Relaxed structures: ZnV2O6

Biaxial strain was applied to ZnV2O6 in the (010) plane. Positive strain is tensile. The atoms and the rest of the lattice relaxed, so that the only stress is the imposed one.

ZnV2O6 (C2/m), -3% biaxial strain in the (010) plane, relaxed in r2SCAN (VASP):
{"group": "C2/m", "cell": {"a": 8.983, "b": 3.572, "c": 6.377, "beta": 112.02}, "sites": [["O", "4i", 0.0202, 0, 0.7104], ["O", "4i", 0.1586, 0.5, 0.1051], ["O", "4i", 0.1926, 0.5, 0.5691], ["V", "4i", 0.1877, 0, 0.6471], ["Zn", "2a", 0, 0, 0]]}

ZnV2O6 (C2/m), -3% biaxial strain in the (010) plane, relaxed in PBEsol (VASP):
{"group": "C2/m", "cell": {"a": 8.969, "b": 3.567, "c": 6.35, "beta": 112.39}, "sites": [["O", "4i", 0.0193, 0, 0.7097], ["O", "4i", 0.1582, 0.5, 0.1042], ["O", "4i", 0.1921, 0.5, 0.5684], ["V", "4i", 0.187, 0, 0.6457], ["Zn", "2a", 0, 0, 0]]}

ZnV2O6 (C2/m), -1.5% biaxial strain in the (010) plane, relaxed in r2SCAN (VASP):
{"group": "C2/m", "cell": {"a": 9.122, "b": 3.533, "c": 6.476, "beta": 112.02}, "sites": [["O", "4i", 0.0249, 0, 0.7143], ["O", "4i", 0.1578, 0.5, 0.1082], ["O", "4i", 0.1925, 0.5, 0.5668], ["V", "4i", 0.1883, 0, 0.6495], ["Zn", "2a", 0, 0, 0]]}

ZnV2O6 (C2/m), -1.5% biaxial strain in the (010) plane, relaxed in PBEsol (VASP):
{"group": "C2/m", "cell": {"a": 9.108, "b": 3.528, "c": 6.448, "beta": 112.39}, "sites": [["O", "4i", 0.0237, 0, 0.7133], ["O", "4i", 0.1576, 0.5, 0.1077], ["O", "4i", 0.1919, 0.5, 0.5658], ["V", "4i", 0.1873, 0, 0.6478], ["Zn", "2a", 0, 0, 0]]}

ZnV2O6 (C2/m), +1.5% biaxial strain in the (010) plane, relaxed in r2SCAN (VASP):
{"group": "C2/m", "cell": {"a": 9.4, "b": 3.457, "c": 6.673, "beta": 112.02}, "sites": [["O", "4i", 0.0372, 0, 0.7257], ["O", "4i", 0.1542, 0.5, 0.1128], ["O", "4i", 0.1905, 0.5, 0.5624], ["V", "4i", 0.1915, 0, 0.6563], ["Zn", "2a", 0, 0, 0]]}

ZnV2O6 (C2/m), +1.5% biaxial strain in the (010) plane, relaxed in PBEsol (VASP):
{"group": "C2/m", "cell": {"a": 9.386, "b": 3.453, "c": 6.645, "beta": 112.39}, "sites": [["O", "4i", 0.0359, 0, 0.7245], ["O", "4i", 0.1542, 0.5, 0.1128], ["O", "4i", 0.19, 0.5, 0.5612], ["V", "4i", 0.1904, 0, 0.6544], ["Zn", "2a", 0, 0, 0]]}

ZnV2O6 (C2/m), +3% biaxial strain in the (010) plane, relaxed in r2SCAN (VASP) (doubtful):
{"group": "C2/m", "cell": {"a": 9.539, "b": 3.415, "c": 6.772, "beta": 112.02}, "sites": [["O", "4i", 0.0441, 0, 0.7331], ["O", "4i", 0.1518, 0.5, 0.1154], ["O", "4i", 0.1883, 0.5, 0.5599], ["V", "4i", 0.1933, 0, 0.66], ["Zn", "2a", 0, 0, 0]]}

ZnV2O6 (C2/m), +3% biaxial strain in the (010) plane, relaxed in PBEsol (VASP):
{"group": "C2/m", "cell": {"a": 9.524, "b": 3.412, "c": 6.743, "beta": 112.39}, "sites": [["O", "4i", 0.0432, 0, 0.7321], ["O", "4i", 0.1517, 0.5, 0.1153], ["O", "4i", 0.1878, 0.5, 0.5585], ["V", "4i", 0.1923, 0, 0.6582], ["Zn", "2a", 0, 0, 0]]}

ZnV2O6 (C2/m), +3% biaxial strain in the (010) plane, other dimensions held, relaxed in r2SCAN (VASP):
{"group": "C2/m", "cell": {"a": 9.539, "b": 3.496, "c": 6.772, "beta": 112.02}, "sites": [["O", "4i", 0.047, 0, 0.733], ["O", "4i", 0.1494, 0.5, 0.1162], ["O", "4i", 0.1944, 0.5, 0.5664], ["V", "4i", 0.1963, 0, 0.659], ["Zn", "2a", 0, 0, 0]]}

ZnV2O6 (C2/m), +3% biaxial strain in the (010) plane, other dimensions held, relaxed in PBEsol (VASP):
{"group": "C2/m", "cell": {"a": 9.524, "b": 3.491, "c": 6.743, "beta": 112.39}, "sites": [["O", "4i", 0.046, 0, 0.7322], ["O", "4i", 0.1493, 0.5, 0.1161], ["O", "4i", 0.1938, 0.5, 0.5653], ["V", "4i", 0.1953, 0, 0.6573], ["Zn", "2a", 0, 0, 0]]}
